Ge3CoP3 (P21)

The starting structure is that of CoSi3P3 (P21), with Si replaced by Ge.

Method
VASP relaxed the atoms and the lattice in PBE, with PBE PAW potentials (P, Co, Ge_d), a 520 eV cutoff, Gaussian smearing of 0.1 eV and 4×5×2 k-points along the computed cell's own vectors. The spins are collinear and spin–orbit coupling is left out, so no moment has an orbital part. An atom's moment is the part within a sphere round it, so the atoms' moments needn't add up to the cell's.

Computing times, on virtual CPUs of a shared Intel Xeon server
Method | k-points | Work | Runs | Total CPU time
PBE (VASP) | 4×5×2 | 1 cell of 28 atoms, relaxed | 4 | 5.5 h
A total includes any relaxation, mostly from another method's geometry, and further runs for band edges, spin states, other properties or references, whose cells and meshes can differ.

The PBE formation energy is against the pure elements, each relaxed by the same method, and has no fitted corrections. In a test on known compounds, such values lay typically 0.05 eV per atom from measured enthalpies, and over 0.18 in one case of ten. It doesn't show whether the crystal is stable against other compounds.

Structure
The crystal is monoclinic (P21). Its 28-atom cell in fractional coordinates:
a, b, c = 6.117, 5.894, 13.181 Å; α, β, γ = 90°, 90.18°, 90°
P 0.9777 0.101 0.8262
P 0.0223 0.601 0.1738
P 0.4384 0.0102 0.9255
P 0.5616 0.5102 0.0745
P 0.8676 0.1045 0.5721
P 0.1324 0.6045 0.4279
P 0.3329 0.0383 0.1796
P 0.6671 0.5383 0.8204
P 0.8685 0.0733 0.2755
P 0.1315 0.5733 0.7245
P 0.5799 0.6702 0.5462
P 0.4201 0.1702 0.4538
Co 0.0058 0.4626 0.8746
Co 0.9942 0.9626 0.1254
Co 0.5229 0.0308 0.6079
Co 0.4771 0.5308 0.3921
Ge 0.8281 0.4707 0.3203
Ge 0.1719 0.9707 0.6797
Ge 0.3646 0.4331 0.2253
Ge 0.6354 0.9331 0.7747
Ge 0.0759 0.8325 0.9542
Ge 0.9241 0.3325 0.0458
Ge 0.4751 0.4045 0.6712
Ge 0.5249 0.9045 0.3288
Ge 0.9355 0.5035 0.5741
Ge 0.0645 0.0035 0.4259
Ge 0.3675 0.4117 0.926
Ge 0.6325 0.9117 0.074

Spin moments in μB, in the same order of atoms:
PBE: 0.00 0.00 0.00 0.00 0.00 0.00 0.00 0.00 0.00 0.00 0.00 0.00 0.00 0.00 0.00 0.00 0.00 0.00 0.00 0.00 0.00 0.00 0.00 0.00 0.00 0.00 0.00 0.00

Results
Net spin moment of the 28-atom cell: PBE gives 0.00 μB
Formation energy: PBE gives −0.208 eV/atom
Volume: PBE gives 16.97 Å³ per atom

In PBE the state given has no atom with a moment of 0.1 μB or more, and a gap at the computed k-points. Its spins started with sizes of 2.5 μB on Co. The crystal was first relaxed from a start with parallel spins, and two other patterns of signs were then tried at that geometry. Both ended with much the same moments as the first. An order that wasn't tried may lie lower. The relaxation kept the symmetry of the atoms and their starting spins. Any distortions of under 0.02 Å were then averaged out.